Relaxed structures: Ti3AlC

In Ti3AlC, a fraction x of the Ti atoms was replaced by La. Every composition used one cell of 10 atoms with 6 of these sites, and the atoms and the lattice relaxed.

Ti3AlC (Pm-3m), relaxed in SCAN (VASP):
{"group": "Pm-3m", "cell": {"a": 4.168}, "sites": [["Al", "1a", 0, 0, 0], ["C", "1b", 0.5, 0.5, 0.5], ["Ti", "3c", 0, 0.5, 0.5]]}

LaTi2AlC (P4/mmm), relaxed in PBEsol (our DFT code):
{"group": "P4/mmm", "cell": {"a": 4.297, "c": 4.983}, "sites": [["Al", "1a", 0, 0, 0], ["C", "1d", 0.5, 0.5, 0.5], ["La", "1c", 0.5, 0.5, 0], ["Ti", "2e", 0, 0.5, 0.5]]}

LaTi2AlC (P4/mmm), relaxed in HSE06 (our DFT code):
{"group": "P4/mmm", "cell": {"a": 4.32, "c": 5.021}, "sites": [["Al", "1a", 0, 0, 0], ["C", "1d", 0.5, 0.5, 0.5], ["La", "1c", 0.5, 0.5, 0], ["Ti", "2e", 0, 0.5, 0.5]]}

La3Ti3Al2C2 (Fmmm), unstable to distortion according to a learned potential, relaxed in PBEsol (our DFT code):
{"group": "Fmmm", "cell": {"a": 8.365, "b": 9.554, "c": 10.104}, "sites": [["Al", "8d", 0.25, 0, 0.25], ["C", "8h", 0, 0.2169, 0], ["La", "4b", 0, 0, 0.5], ["La", "8c", 0, 0.25, 0.25], ["Ti", "4a", 0, 0, 0], ["Ti", "8e", 0.25, 0.25, 0]]}

La3Ti3Al2C2 (Fmmm), unstable to distortion according to a learned potential, relaxed in OFR2 (VASP):
{"group": "Fmmm", "cell": {"a": 8.428, "b": 9.597, "c": 10.151}, "sites": [["Al", "8d", 0.25, 0, 0.25], ["C", "8h", 0, 0.2174, 0], ["La", "4b", 0, 0, 0.5], ["La", "8c", 0, 0.25, 0.25], ["Ti", "4a", 0, 0, 0], ["Ti", "8e", 0.25, 0.25, 0]]}

La3Ti3Al2C2 (Fmmm), unstable to distortion according to a learned potential, relaxed in SCAN (VASP):
{"group": "Fmmm", "cell": {"a": 8.452, "b": 9.635, "c": 10.218}, "sites": [["Al", "8d", 0.25, 0, 0.25], ["C", "8h", 0, 0.2169, 0], ["La", "4b", 0, 0, 0.5], ["La", "8c", 0, 0.25, 0.25], ["Ti", "4a", 0, 0, 0], ["Ti", "8e", 0.25, 0.25, 0]]}

La3Ti3Al2C2 (Fmmm), unstable to distortion according to a learned potential, relaxed in HSE06 (our DFT code):
{"group": "Fmmm", "cell": {"a": 8.401, "b": 9.645, "c": 10.245}, "sites": [["Al", "8d", 0.25, 0, 0.25], ["C", "8h", 0, 0.2154, 0], ["La", "4b", 0, 0, 0.5], ["La", "8c", 0, 0.25, 0.25], ["Ti", "4a", 0, 0, 0], ["Ti", "8e", 0.25, 0.25, 0]]}

La5TiAl2C2 (I4/mmm), unstable to distortion according to a learned potential, relaxed in PBEsol (our DFT code):
{"group": "I4/mmm", "cell": {"a": 7.218, "c": 9.424}, "sites": [["Al", "4c", 0, 0.5, 0], ["C", "4e", 0, 0, 0.2846], ["La", "2a", 0, 0, 0], ["La", "8f", 0.25, 0.25, 0.25], ["Ti", "2b", 0, 0, 0.5]]}

La5TiAl2C2 (I4/mmm), unstable to distortion according to a learned potential, relaxed in HSE06 (our DFT code):
{"group": "I4/mmm", "cell": {"a": 7.353, "c": 9.479}, "sites": [["Al", "4c", 0, 0.5, 0], ["C", "4e", 0, 0, 0.2861], ["La", "2a", 0, 0, 0], ["La", "8f", 0.25, 0.25, 0.25], ["Ti", "2b", 0, 0, 0.5]]}

La3AlC (Pm-3m), relaxed in SCAN (VASP):
{"group": "Pm-3m", "cell": {"a": 5.205}, "sites": [["Al", "1a", 0, 0, 0], ["C", "1b", 0.5, 0.5, 0.5], ["La", "3c", 0, 0.5, 0.5]]}
